Relaxed structures: Sr2Pd3P3

In Sr2Pd3P3, one Sr atom in 8 (next to 6 P and 8 Pd) was replaced by Y or Ba. All runs used one cell of 32 atoms, in which the atoms and the lattice relaxed.

Sr2Pd3P3 (Immm), relaxed in SOGGA11 (VASP):
{"group": "Immm", "cell": {"a": 4.226, "b": 4.346, "c": 34.885}, "sites": [["P", "4i", 0, 0, 0.2879], ["P", "4i", 0, 0, 0.3549], ["P", "4j", 0, 0.5, 0.0404], ["Pd", "2a", 0, 0, 0], ["Pd", "2c", 0, 0, 0.5], ["Pd", "4j", 0, 0.5, 0.1099], ["Pd", "4j", 0, 0.5, 0.2486], ["Sr", "4i", 0, 0, 0.1768], ["Sr", "4j", 0, 0.5, 0.4268]]}

Sr2Pd3P3 (Immm), relaxed in r2SCAN+D3(BJ) (our DFT code):
{"group": "Immm", "cell": {"a": 4.175, "b": 4.207, "c": 34.182}, "sites": [["P", "4i", 0, 0, 0.2887], ["P", "4i", 0, 0, 0.3544], ["P", "4j", 0, 0.5, 0.0402], ["Pd", "2a", 0, 0, 0], ["Pd", "2c", 0, 0, 0.5], ["Pd", "4j", 0, 0.5, 0.1101], ["Pd", "4j", 0, 0.5, 0.2493], ["Sr", "4i", 0, 0, 0.1774], ["Sr", "4j", 0, 0.5, 0.4271]]}

Y substituting for Sr (next to 6 P and 8 Pd) in Sr2Pd3P3 (Immm), 1 in 8, relaxed in r2SCAN (our DFT code):
32
Lattice="4.1876 4.2063 0 4.1876 -4.2063 0 -2.0938 -2.1032 -17.1666" pbc="T T T"
Pd 4.188 -4.19 -17.112
Pd 2.111 -2.103 -17.115
Pd 6.264 -2.103 -17.115
Pd 4.188 -0.016 -17.112
P 2.094 -4.206 -15.754
P 2.094 0 -15.754
Y 4.188 -2.103 -14.761
Sr 0 -2.103 -14.641
Pd 2.094 -4.206 -13.405
Pd 2.094 0 -13.405
P 4.188 -4.129 -12.223
P 4.188 -0.078 -12.223
Sr 2.068 -2.103 -11.085
Sr 2.12 2.103 -11.085
P 4.187 -4.175 -9.931
P 4.188 -0.032 -9.931
Pd 2.094 -4.206 -8.624
Pd 4.188 -2.103 -8.572
Pd 2.094 0 -8.624
Pd 4.188 2.103 -8.563
P 2.093 -2.103 -7.264
P 2.095 2.103 -7.264
Sr 4.188 -4.205 -6.095
Sr 4.187 -0.001 -6.095
P 2.091 -2.104 -5.004
P 2.096 2.104 -5.004
Pd 4.188 -2.103 -3.764
Pd 4.188 2.103 -3.763
Sr 2.094 0 -2.494
Sr 6.281 0 -2.493
P 4.188 -2.103 -1.362
P 4.188 2.103 -1.362

Y substituting for Sr (next to 6 P and 8 Pd) in Sr2Pd3P3 (Immm), 1 in 8, relaxed in PBEsol (our DFT code):
32
Lattice="4.1471 4.1626 0 4.1471 -4.1626 0 -2.0736 -2.0813 -17.0139" pbc="T T T"
Pd 4.147 -4.147 -16.963
Pd 2.09 -2.081 -16.967
Pd 6.204 -2.081 -16.967
Pd 4.147 -0.015 -16.963
P 2.074 -4.163 -15.617
P 2.074 0 -15.617
Y 4.147 -2.081 -14.626
Sr 0 -2.081 -14.513
Pd 2.074 -4.163 -13.284
Pd 2.074 0 -13.284
P 4.147 -4.077 -12.124
P 4.147 -0.086 -12.124
Sr 2.048 -2.081 -10.99
Sr 2.099 2.081 -10.99
P 4.147 -4.134 -9.835
P 4.147 -0.029 -9.835
Pd 2.074 -4.163 -8.55
Pd 4.147 -2.081 -8.488
Pd 2.074 0 -8.55
Pd 4.147 2.081 -8.489
P 2.072 -2.081 -7.205
P 2.075 2.081 -7.205
Sr 0 0 -6.037
Sr 4.147 0 -6.037
P 2.071 -2.081 -4.944
P 2.076 2.081 -4.944
Pd 4.147 -2.081 -3.733
Pd 4.147 2.081 -3.732
Sr 2.074 0 -2.467
Sr 6.221 0 -2.468
P 4.147 -2.081 -1.351
P 4.147 2.081 -1.35

Y substituting for Sr (next to 6 P and 8 Pd) in Sr2Pd3P3 (Immm), 1 in 8, relaxed in SOGGA11 (VASP):
32
Lattice="4.2179 4.2991 0 4.2178 -4.299 0 -2.1089 -2.1495 -17.4237" pbc="T T T"
Pd 4.218 -4.275 -17.361
Pd 2.135 -2.15 -17.36
Pd 6.301 -2.149 -17.36
Pd 4.218 -0.024 -17.361
P 2.109 -4.299 -15.984
P 2.109 0 -15.984
Y 4.218 -2.149 -14.967
Sr 0 -2.15 -14.849
Pd 2.109 -4.299 -13.625
Pd 2.109 0 -13.625
P 4.218 -4.206 -12.441
P 4.218 -0.093 -12.441
Sr 2.082 -2.149 -11.278
Sr 2.135 2.149 -11.278
P 4.218 -4.265 -10.055
P 4.218 -0.034 -10.055
Pd 2.109 -4.299 -8.77
Pd 2.109 0 -8.77
Pd 4.218 -2.149 -8.689
Pd 4.218 2.15 -8.67
P 2.108 -2.15 -7.395
P 2.11 2.15 -7.395
Sr 4.218 -4.297 -6.161
Sr 4.218 -0.002 -6.161
P 2.106 -2.149 -5.056
P 2.112 2.149 -5.056
Pd 4.218 -2.149 -3.812
Pd 4.218 2.15 -3.811
Sr 2.109 0 -2.537
Sr 6.327 0 -2.54
P 4.218 -2.149 -1.39
P 4.218 2.15 -1.39

Ba substituting for Sr (next to 6 P and 8 Pd) in Sr2Pd3P3 (Immm), 1 in 8, relaxed in r2SCAN (our DFT code):
32
Lattice="4.2106 4.2675 0 4.2106 -4.2676 0 -2.1053 -2.1337 -17.217" pbc="T T T"
P 2.105 -4.268 -15.882
P 2.105 0 -15.882
Sr 0 -2.134 -14.737
Ba 4.211 -2.134 -14.66
Pd 2.105 -4.268 -13.41
Pd 2.105 0 -13.41
P 0 -0.043 -12.156
P 4.211 0.043 -12.156
Sr 2.116 -2.134 -11.081
Sr 6.305 -2.134 -11.081
P 0 -0.021 -9.908
P 4.211 0.021 -9.908
Pd 2.105 -4.268 -8.622
Pd 4.211 -2.134 -8.563
Pd 2.105 0 -8.622
Pd 4.211 2.134 -8.57
P 2.105 -2.134 -7.272
P 2.106 2.134 -7.272
Sr 0 -0.001 -6.111
Sr 4.211 0.001 -6.111
P 2.107 -2.134 -5.013
P 6.315 -2.133 -5.013
Pd 4.211 -2.134 -3.805
Pd 4.211 2.134 -3.806
Sr 2.105 0 -2.523
Sr 6.316 0 -2.515
P 4.211 -2.134 -1.4
P 4.211 2.134 -1.4
Pd 2.105 -2.127 -0.04
Pd 0.005 0 -0.034
Pd 4.206 0 -0.034
Pd 2.105 2.127 -0.04

Ba substituting for Sr (next to 6 P and 8 Pd) in Sr2Pd3P3 (Immm), 1 in 8, relaxed in PBEsol (our DFT code):
32
Lattice="4.1663 4.2188 0 4.1664 -4.2188 0 -2.0832 -2.1094 -17.0619" pbc="T T T"
P 2.083 -4.219 -15.731
P 2.083 0 -15.731
Sr 0 -2.109 -14.604
Ba 4.166 -2.109 -14.528
Pd 2.083 -4.219 -13.291
Pd 2.083 0 -13.291
P 0 -0.045 -12.066
P 4.167 0.045 -12.066
Sr 2.093 -2.109 -10.988
Sr 6.24 -2.109 -10.988
P 0 -0.018 -9.813
P 4.166 0.018 -9.813
Pd 2.083 -4.219 -8.548
Pd 4.166 -2.109 -8.488
Pd 2.083 0 -8.548
Pd 4.166 2.109 -8.49
P 2.083 -2.109 -7.217
P 2.083 2.109 -7.217
Sr 0 -0.001 -6.053
Sr 4.167 0 -6.053
P 2.084 -2.11 -4.955
P 6.248 -2.109 -4.955
Pd 4.166 -2.109 -3.77
Pd 4.166 2.109 -3.772
Sr 2.083 0 -2.498
Sr 6.25 0 -2.491
P 4.166 -2.109 -1.388
P 4.166 2.109 -1.388
Pd 2.083 -2.103 -0.035
Pd 0.003 0 -0.029
Pd 4.163 0 -0.029
Pd 2.083 2.103 -0.035

Ba substituting for Sr (next to 6 P and 8 Pd) in Sr2Pd3P3 (Immm), 1 in 8, relaxed in SOGGA11 (VASP):
32
Lattice="4.2313 4.3573 0 4.2312 -4.3572 0 -2.1157 -2.1786 -17.4803" pbc="T T T"
P 2.116 -4.357 -16.096
P 2.116 0 -16.096
Sr 0 -2.179 -14.937
Ba 4.231 -2.179 -14.884
Pd 2.116 -4.357 -13.63
Pd 2.116 0 -13.63
P 0 -0.032 -12.374
P 4.231 0.032 -12.374
Sr 2.122 -2.179 -11.282
Sr 6.34 -2.178 -11.282
P 0 -0.019 -10.047
P 4.231 0.019 -10.047
Pd 2.116 -4.357 -8.782
Pd 2.116 0 -8.781
Pd 4.231 -2.179 -8.674
Pd 4.231 2.179 -8.69
P 2.115 -2.178 -7.41
P 2.116 2.179 -7.41
Sr 0 -0.002 -6.182
Sr 4.232 0.002 -6.182
P 2.117 -2.179 -5.071
P 6.345 -2.179 -5.071
Pd 4.231 -2.179 -3.852
Pd 4.231 2.179 -3.853
Sr 2.116 0 -2.572
Sr 6.347 0 -2.569
P 4.231 -2.179 -1.428
P 4.231 2.179 -1.428
Pd 2.115 -2.177 -0.028
Pd 0.002 0 -0.018
Pd 4.229 0 -0.018
Pd 2.116 2.177 -0.028

Ba substituting for Sr (next to 6 P and 8 Pd) in Sr2Pd3P3 (Immm), 1 in 8, relaxed in r2SCAN+D3(BJ) (our DFT code):
32
Lattice="4.1859 4.2287 0 4.1859 -4.2287 0 -2.0929 -2.1143 -17.1396" pbc="T T T"
P 2.093 -4.229 -15.806
P 2.093 0 -15.806
Sr 0 -2.114 -14.664
Ba 4.186 -2.114 -14.587
Pd 2.093 -4.229 -13.352
Pd 2.093 0 -13.351
P 0 -0.045 -12.102
P 4.186 0.045 -12.102
Sr 2.105 -2.114 -11.034
Sr 6.266 -2.114 -11.034
P 0 -0.02 -9.868
P 4.186 0.02 -9.868
Pd 2.093 -4.229 -8.58
Pd 2.093 0 -8.58
Pd 4.186 -2.114 -8.529
Pd 4.186 2.114 -8.533
P 2.093 -2.114 -7.236
P 2.093 2.114 -7.236
Sr 0 0 -6.081
Sr 4.186 0 -6.081
P 2.094 -2.115 -4.991
P 6.278 -2.114 -4.991
Pd 4.186 -2.114 -3.787
Pd 4.186 2.114 -3.788
Sr 2.093 0 -2.517
Sr 6.279 0 -2.51
P 4.186 -2.114 -1.398
P 4.186 2.114 -1.398
Pd 2.093 -2.107 -0.039
Pd 0.004 0 -0.033
Pd 4.182 0 -0.033
Pd 2.093 2.107 -0.039
